Computed properties of CsAgO2 (C2/c)

CsAgO2 was built from RbAgO2 (C2/c) by replacing Rb by Cs.

Method
Structure relaxed by r2SCAN in our DFT code. Also run on that structure: the hybrid HSE06 (VASP). Relaxed separately: PBEsol (our DFT code) and the machine-learned potential SevenNet-l3i5+D3(BJ).

Computing times, on virtual CPUs of a shared AMD EPYC server
Method | k-points | One run
r2SCAN (our DFT code) | 5×5×5 | 55 s on 1 CPU
PBEsol (our DFT code) | 5×5×5 | 44 s on 1 CPU
r2SCAN+D3(BJ) (our DFT code) | 5×5×5 | 31 s on 1 CPU
r2SCANh (VASP) | 3×3×3 | not given
HSE06 (VASP) | 3×3×3 | not given
SevenNet-l3i5+D3(BJ) | n/a | under 1 s on 1 CPU
One run is the wall time to compute the 8-atom cell from scratch, at fixed geometry with those k-points, plus any analysis of its bands, orbitals and charges, which differs between methods.

Properties
Property | r2SCAN | HSE06 | PBEsol | SevenNet-l3i5+D3(BJ)
Band gap (eV) | 1.56 | 2.85 | 1.27 | n/a
Formation energy (eV/atom) | −0.761 | n/a | −0.731 | −0.655
Volume per atom (Å³) | 24.57 | n/a | 23.96 | 24.62
Mean static permittivity | 6.6 | n/a | 6.9 | n/a
Bulk modulus (GPa) | n/a | n/a | 26 | 27
Mean electronic permittivity | 3.67 | n/a | 3.87 | n/a
Shear modulus (GPa) | n/a | n/a | 10 | 9
Debye temperature from elasticity (K) | n/a | n/a | 165 | 164
Highest TO phonon at Γ (cm⁻¹) | 592 | n/a | 586 | 571

In r2SCAN the gap is indirect; the valence edge is mainly O p; the conduction edge is mainly O p and Ag d. Local-orbital LDA in the program SIESTA disagrees on the formation energy, giving −0.964 eV/atom.

Stability
At 0 K, r2SCAN finds no imaginary vibration at the zone centre.

Structure
Monoclinic, C2/c (No. 15), with a = 7.148 Å, b = 9.880 Å, c = 5.826 Å, β = 107.2°
O 8f (0.307, 0.459, 0.180)
Cs 4e (0, 0.652, 1/4)
Ag 4a (0, 0, 0)

Cs has 6 O at 3.01 to 3.31 Å; Ag has 4 O at 2.00 Å.